Tetragonal Rh2CuAl3 from first principles

The starting structure is a calculated one from the Alexandria database (agm003437252).

Method
Structure relaxed by r2SCAN in our DFT code. Relaxed separately: PBEsol (our DFT code).

Computing times, on virtual CPUs of a shared AMD EPYC server
Method | k-points | One run
r2SCAN (our DFT code) | 13×13×4 | 19 s on 1 CPU
PBEsol (our DFT code) | 13×13×4 | 22 s on 1 CPU
rMS-RPBEl (VASP) | 13×13×4 | not given
LAK (VASP) | 13×13×4 | not given
HSE06 (our DFT code) | 11×11×3 | 45 s on 2 CPUs
PBEsol+DMFT (w2dynamics) | 16×16×6 | not given
One run is the wall time to compute the 6-atom cell from scratch, at fixed geometry with those k-points, plus any analysis of its bands, orbitals and charges, which differs between methods. DMFT's k-points and times are for primitive cells, which can have fewer atoms, and one run covers its bands and all the iterations of its loop.

The plasma energy is the unscreened one, from the bands' slopes on the Fermi surface, which was sampled on a fine grid of its own, and not on the k-mesh. It is not the plasmon's energy, which is shifted by transitions between bands. Among metals that have been measured, Drude fits to optical data mostly come within 10% of such values for simple and noble metals. They are up to about 40% lower for transition metals and their compounds, and lower still for strongly correlated ones. The mean over directions is a root mean square. The resistivity is only the part that phonons cause in a perfect, ordered crystal, by the Boltzmann equation with harmonic phonons and no thermal expansion. In tests, half of 74 compounds measured 1.1 to 2 times r2SCAN's value, or 1.2 to 2.1 times PBEsol's, in part from their defects. A quarter measured more, carbides often several times as much, and a few about a third less than was computed. The mean over directions is the inverse of the mean conductivity, and is near a polycrystal's value.

Structure
The crystal is tetragonal (P4/mmm). Its primitive cell in POSCAR format:
Rh2CuAl3
1.0
2.9591 0 0
0 2.9591 0
0 0 8.9934
Al Cu Rh
3 1 2
Direct
0.5 0.5 0.5
0.5 0.5 0.1654
0.5 0.5 0.8346
0 0 0
0 0 0.3311
0 0 0.6689

Stability
At 0 K, r2SCAN finds no imaginary vibration in a supercell of 192 atoms.

Properties
Property | Method and value
Formation energy (eV/atom) | r2SCAN gives −0.862, PBEsol gives −0.806
Volume per atom (Å³) | r2SCAN gives 13.12, PBEsol gives 13.06
Resistivity from phonons at 300 K (mean over directions), in μΩ cm | r2SCAN gives 6.37, PBEsol gives 6.72
Drude plasma energy (mean over directions), in eV | r2SCAN gives 4.83, PBEsol gives 4.83

It has no band gap in r2SCAN. It has none in HSE06 either. Dynamical mean-field theory (PBEsol+DMFT in w2dynamics; U = 4.5 eV and J = 0.67 eV on Rh d) describes the paramagnet at 600 K. Such results depend on U and J. The paramagnet is a Fermi liquid. It has a mass enhancement of 1.1 and no large unscreened d moment.